Trigonal Ce2SnO6 from first principles

Ce2SnO6 was modelled from Ce2ZrO6 (P-3m1) by replacing Zr by Sn.

Method
The geometry is from PBEsol (GPAW, 800 eV cutoff) under symmetry constraints. Single-point runs followed with the hybrid r2SCAN0 (VASP). Values from the machine-learned potential MACE-MPA-0+D3(BJ) follow a separate relaxation.

Computing times, on virtual CPUs of a shared server
Method | k-points | One run
PBEsol (GPAW) | 8×8×3 | 9.4 min on 4 CPUs
r2SCAN+rVV10 (VASP) | 8×8×3 | not given
r2SCAN0 (VASP) | 5×5×2 | not given
MACE-MPA-0+D3(BJ) | n/a | 1.4 s on 1 CPU
One run is the wall time to compute the 9-atom cell from scratch, at fixed geometry with those k-points, plus any analysis of its bands, orbitals and charges, which differs between methods.

A machine-learned potential finds that this structure, once disturbed, distorts and gains at least 36 meV per atom.

Structure
The crystal is trigonal (P-3m1). Its primitive cell in extended XYZ format, in Å:
9
Lattice="3.7518 0 0 -1.8759 3.2492 0 0 0 9.2096" pbc="T T T"
O 1.876 1.083 0.648
O 0 0 7.049
O 0 2.166 3.805
O 0 2.166 8.562
O 1.876 1.083 5.404
O 0 0 2.161
Sn 0 0 0
Ce 0 2.166 6.202
Ce 1.876 1.083 3.008

Properties
Property | Method and value
Band gap (eV) | PBEsol gives 1.55, r2SCAN0 gives 3.98
Formation energy (eV/atom) | PBEsol gives −2.791, MACE-MPA-0+D3(BJ) gives −2.992
Volume per atom (Å³) | PBEsol gives 12.47, MACE-MPA-0+D3(BJ) gives 12.64
Bulk modulus (GPa) | MACE-MPA-0+D3(BJ) gives 184
Harmonic-mean electron mass (m_e) | PBEsol gives 2.334

In PBEsol the gap is indirect; the valence edge is mainly O p; the conduction edge is mainly Ce f. In VASP, PBEsol gives a harmonic-mean electron mass of 2.141 m_e.

Stability
At 0 K, PBEsol in the program VASP finds no imaginary vibration at the zone centre, though MACE-MPA-0+D3(BJ) finds it unstable, with imaginary vibration in a supercell of 36 atoms (down to 133i cm⁻¹).